Computed properties of Fe2CoNi2Ir7 (Cmm2)

This crystal was modelled from Fe5Ir7 (Cmmm) by replacing 20% of the Fe by Co in an ordered pattern, then making a 2 + 2 superlattice of Fe and Ni (001) planes (on the ordered crystal's own axes).

How was it computed?
PBEsol: plane-wave DFT, gave the structure
HSE06: hybrid DFT, at the PBEsol geometry

Computing times, on virtual CPUs of a shared AMD EPYC server
Method | k-points | One run
PBEsol | 6×4×6 | 4.5 min on 4 CPUs
r2SCAN | 6×4×6 | 4 min on 6 CPUs
HSE06 | 6×4×6 | 6.5 min on 16 CPUs
HSEsol | 6×4×6 | 6.8 min on 16 CPUs
PBEsol+DMFT (w2dynamics) | 8×6×8 | not given
One run is the wall time to compute the 24-atom cell from scratch, at fixed geometry with those k-points, plus any analysis of its bands, orbitals and charges, which differs between methods. DMFT's k-points and times are for primitive cells, which can have fewer atoms, and one run covers its bands and all the iterations of its loop.

HSE06 tends to make a metal's bands too wide and its moments too large, so a GGA is often nearer to measurement. Bulk Fe2CoNi2Ir7 (2 + 2 superlattice) was computed with parallel spins. At its relaxed geometry under PBEsol, one antiparallel start ends within 15 meV per magnetic atom, so the true order is left open.

Where are the atoms?
{"space_group": "Cmm2 (No. 35)", "abc_angstrom": [5.25, 15.655, 7.412], "angles": [90, 90, 90], "sites": [["Co", "2a", 0, 0, 0.0018], ["Co", "2a", 0, 0, 0.4988], ["Ni", "4c", 0.25, 0.25, 0.7502], ["Fe", "4c", 0.25, 0.25, 0.2547], ["Fe", "4e", 0, 0.1686, 0.997], ["Ni", "4e", 0, 0.1679, 0.4996], ["Ir", "2b", 0, 0.5, 0.001], ["Ir", "2b", 0, 0.5, 0.4997], ["Ir", "4e", 0, 0.3269, 0.9997], ["Ir", "4e", 0, 0.3292, 0.4989], ["Ir", "8f", 0.2433, 0.0853, 0.7512], ["Ir", "8f", 0.2434, 0.0868, 0.2484]]}

What does the calculation predict?
Property | PBEsol | HSE06
Formation energy (eV/atom) | 0.003 | n/a
Spin moment per atom (μB) | 0.42 | 1.00
Volume per atom (Å³) | 12.69 | n/a

It has no band gap in PBEsol. It has none in HSE06 or HSEsol either. Dynamical mean-field theory (PBEsol+DMFT in w2dynamics; U = 7.3 eV and J = 0.88 eV on Co d; U = 6.6 eV and J = 0.82 eV on Fe d; U = 8.5 eV and J = 0.93 eV on Ni d) describes the paramagnet at 600 K. Such results depend on U and J. The paramagnet is a metal whose quasiparticles are damped, so its mass enhancement is rough. It has a mass enhancement of 2.0 and unscreened d moments of up to 1.6 μB.

What is known of its stability?
At 0 K, the machine-learned potential MACE-MPA-0 finds no imaginary vibration in a supercell of 48 atoms.